Relaxed structures: PuSb2

Films of PuSb2 with (110) faces were cut to different thicknesses. Each has the bulk's composition, and bare surfaces. The in-plane lattice was held at the bulk's, and all atoms relaxed.

PuSb2 (Cmce), spin-polarized, relaxed in PBEsol:
{"group": "Cmce", "cell": {"a": 6.113, "b": 6.087, "c": 16.766}, "sites": [["Pu", "8f", 0, 0.1401, 0.394], ["Sb", "8e", 0.25, 0.122, 0.75], ["Sb", "8f", 0, 0.1404, 0.0711]]}

The (110) surface of PuSb2 (Cmce), 4.3 Å film, spin-polarized, relaxed in PBEsol:
12
Lattice="16.7667 0 0 0 4.3133 0 0 0 16.2078" pbc="T T F"
Sb 7.854 2.147 6.76
Sb 16.261 4.304 6.751
Sb 12.454 2.147 7.111
Sb 4.077 4.304 7.152
Pu 1.636 2.147 7.581
Pu 10.01 4.304 7.552
Pu 15.13 2.147 8.627
Pu 6.756 4.304 8.656
Sb 4.313 2.147 9.097
Sb 12.69 4.304 9.055
Sb 8.913 2.147 9.447
Sb 0.505 4.304 9.457

The (110) surface of PuSb2 (Cmce), 6.5 Å film, spin-polarized, relaxed in PBEsol:
18
Lattice="16.7667 0 0 0 4.3133 0 0 0 18.3645" pbc="T T F"
Sb 7.623 2.142 7.04
Sb 12.391 2.142 7.038
Sb 4.007 4.299 7.038
Sb 16.006 4.299 7.04
Pu 1.641 2.142 7.064
Pu 10.025 4.299 7.064
Sb 4.108 2.142 9.182
Sb 9.509 2.142 9.182
Pu 14.919 2.142 9.183
Sb 1.126 4.299 9.182
Pu 6.535 4.299 9.182
Sb 12.491 4.299 9.182
Pu 1.641 2.142 11.3
Sb 7.623 2.142 11.325
Sb 12.39 2.142 11.326
Sb 4.007 4.299 11.326
Pu 10.024 4.299 11.3
Sb 16.006 4.299 11.325

The (110) surface of PuSb2 (Cmce), 8.6 Å film, spin-polarized, relaxed in PBEsol:
24
Lattice="16.7667 0 0 0 4.3133 0 0 0 20.5211" pbc="T T F"
Sb 7.758 2.138 7.025
Sb 16.141 4.294 7.025
Sb 12.489 2.138 7.096
Sb 4.106 4.295 7.096
Pu 1.672 2.138 7.209
Pu 10.055 4.294 7.209
Pu 15.014 2.138 9.023
Pu 6.63 4.294 9.023
Sb 4.161 2.138 9.116
Sb 12.544 4.294 9.115
Sb 9.518 2.138 9.311
Sb 1.135 4.294 9.312
Sb 7.248 2.138 11.21
Sb 15.632 4.294 11.21
Sb 12.606 2.138 11.406
Sb 4.222 4.294 11.406
Pu 1.753 2.138 11.498
Pu 10.136 4.294 11.498
Pu 15.095 2.138 13.312
Pu 6.711 4.294 13.312
Sb 4.277 2.138 13.426
Sb 12.661 4.294 13.425
Sb 9.009 2.138 13.497
Sb 0.626 4.294 13.497
